Relaxed structures: C14H10N4O4

In C14H10N4O4, every O atom was replaced by S or Se. Each began in the structure of C14H10N4O4, and the atoms and the lattice relaxed within its symmetry.

C14H10N4O4 (P-1), relaxed in r2SCAN+D3(BJ):
{"group": "P-1", "cell": {"a": 3.638, "b": 7.565, "c": 12.14, "alpha": 77.62, "beta": 84.98, "gamma": 84.15}, "sites": [["C", "2i", 0.0481, 0.902, 0.5325], ["C", "2i", 0.2524, 0.9716, 0.1344], ["C", "2i", 0.3454, 0.6509, 0.124], ["C", "2i", 0.3703, 0.4341, 0.6678], ["C", "2i", 0.3784, 0.7889, 0.182], ["C", "2i", 0.4586, 0.4749, 0.1757], ["C", "2i", 0.4746, 0.2532, 0.7123], ["H", "2i", 0.229, 0.6818, 0.0425], ["H", "2i", 0.2532, 0.475, 0.5863], ["H", "2i", 0.2867, 0.763, 0.6641], ["H", "2i", 0.4342, 0.362, 0.1358], ["H", "2i", 0.4377, 0.15, 0.6661], ["N", "2i", 0.142, 0.1188, 0.0966], ["N", "2i", 0.4037, 0.5664, 0.7224], ["O", "2i", 0.0282, 0.2294, 0.5006], ["O", "2i", 0.2157, 0.8987, 0.6241]]}

C14H10N4S4 (C2/m), relaxed in r2SCAN+D3(BJ):
{"group": "C2/m", "cell": {"a": 27.46, "b": 3.237, "c": 7.935, "beta": 100.22}, "sites": [["C", "4i", 0.0174, 0.5, 0.0798], ["C", "4i", 0.1043, 0, 0.5366], ["C", "4i", 0.1176, 0, 0.7115], ["C", "4i", 0.1681, 0, 0.7851], ["C", "4i", 0.183, 0, 0.9648], ["C", "4i", 0.1885, 0, 0.5043], ["C", "4i", 0.2039, 0, 0.6778], ["H", "4i", 0.0664, 0, 0.4698], ["H", "4i", 0.0892, 0, 0.79], ["H", "4i", 0.1283, 0, 0.3075], ["H", "4i", 0.213, 0, 0.4118], ["H", "4i", 0.2429, 0, 0.7323], ["N", "4i", 0.1396, 0, 0.4374], ["N", "4i", 0.1956, 0, 0.1122], ["S", "4i", 0.0026, 0.5, 0.7302], ["S", "4i", 0.0792, 0.5, 0.0781]]}

C14H10N4S4 (C2/m), relaxed in rVV10:
{"group": "C2/m", "cell": {"a": 27.61, "b": 3.256, "c": 7.979, "beta": 100.4}, "sites": [["C", "4i", 0.0174, 0.5, 0.0792], ["C", "4i", 0.1045, 0, 0.5369], ["C", "4i", 0.1181, 0, 0.7118], ["C", "4i", 0.1688, 0, 0.7855], ["C", "4i", 0.1838, 0, 0.9653], ["C", "4i", 0.1888, 0, 0.5037], ["C", "4i", 0.2044, 0, 0.6775], ["H", "4i", 0.0664, 0, 0.4705], ["H", "4i", 0.0899, 0, 0.7906], ["H", "4i", 0.1281, 0, 0.3063], ["H", "4i", 0.2131, 0, 0.4108], ["H", "4i", 0.2435, 0, 0.7319], ["N", "4i", 0.1397, 0, 0.4368], ["N", "4i", 0.1965, 0, 0.1132], ["S", "4i", 0.0021, 0.5, 0.7291], ["S", "4i", 0.0795, 0.5, 0.0779]]}

C14H10N4Se4 (P-1), relaxed in rVV10:
{"group": "P-1", "cell": {"a": 3.131, "b": 8.045, "c": 14.7, "alpha": 100.01, "beta": 96.01, "gamma": 90.1}, "sites": [["C", "2i", 0.0162, 0.0746, 0.5312], ["C", "2i", 0.2927, 0.3053, 0.0847], ["C", "2i", 0.3044, 0.4782, 0.107], ["C", "2i", 0.3178, 0.0298, 0.137], ["C", "2i", 0.3287, 0.2083, 0.1575], ["C", "2i", 0.376, 0.2948, 0.2512], ["C", "2i", 0.3859, 0.4681, 0.2695], ["H", "2i", 0.256, 0.2436, 0.0121], ["H", "2i", 0.2791, 0.5625, 0.0565], ["H", "2i", 0.3576, 0.6865, 0.2117], ["H", "2i", 0.4047, 0.2255, 0.3087], ["H", "2i", 0.4215, 0.5422, 0.3394], ["N", "2i", 0.3088, 0.8819, 0.1202], ["N", "2i", 0.3503, 0.557, 0.1978], ["Se", "2i", 0.0008, 0.7103, 0.5067], ["Se", "2i", 0.0808, 0.0798, 0.6619]]}
